Relaxed structures: SnSi3

A uniaxial stress strained SnSi3 along [11-20]. Positive strain is tensile. The atoms and the rest of the lattice relaxed, so that the only stress is the imposed one.

SnSi3 (P3m1), -1.6% uniaxial strain along [11-20], relaxed in LDA (VASP):
{"group": "Cm", "cell": {"a": 6.952, "b": 3.93, "c": 6.642, "beta": 90.03}, "sites": [["Si", "2a", 0.0012, 0, 0.0453], ["Si", "2a", 0.3317, 0, 0.5841], ["Si", "2a", 0.3327, 0, 0.9374], ["Sn", "2a", 0.001, 0, 0.4332]]}

SnSi3 (P3m1), -0.8% uniaxial strain along [11-20], relaxed in LDA (VASP):
{"group": "Cm", "cell": {"a": 6.937, "b": 3.962, "c": 6.635, "beta": 90.02}, "sites": [["Si", "2a", 0.0007, 0, 0.0451], ["Si", "2a", 0.3325, 0, 0.5837], ["Si", "2a", 0.333, 0, 0.9376], ["Sn", "2a", 0.0005, 0, 0.4336]]}

SnSi3 (P3m1), +0.8% uniaxial strain along [11-20], relaxed in LDA (VASP):
{"group": "Cm", "cell": {"a": 6.894, "b": 4.026, "c": 6.624, "beta": 90.04}, "sites": [["Si", "2a", 0.0008, 0, 0.0448], ["Si", "2a", 0.1657, 0.5, 0.5831], ["Si", "2a", 0.1662, 0.5, 0.9378], ["Sn", "2a", 0.0006, 0, 0.4343]]}

SnSi3 (P3m1), +1.6% uniaxial strain along [11-20], relaxed in LDA (VASP):
{"group": "Cm", "cell": {"a": 6.879, "b": 4.058, "c": 6.616, "beta": 90.06}, "sites": [["Si", "2a", 0.0014, 0, 0.0446], ["Si", "2a", 0.165, 0.5, 0.5827], ["Si", "2a", 0.166, 0.5, 0.938], ["Sn", "2a", 0.0011, 0, 0.4347]]}

SnSi3 (P3m1), +1.6% uniaxial strain along [11-20], other dimensions held, relaxed in LDA (VASP):
{"group": "Cm", "cell": {"a": 6.918, "b": 4.058, "c": 6.628, "beta": 90.0}, "sites": [["Si", "2a", 0.0009, 0, 0.9554], ["Si", "2a", 0.1654, 0.5, 0.4175], ["Si", "2a", 0.1661, 0.5, 0.0622], ["Sn", "2a", 0.0009, 0, 0.565]]}
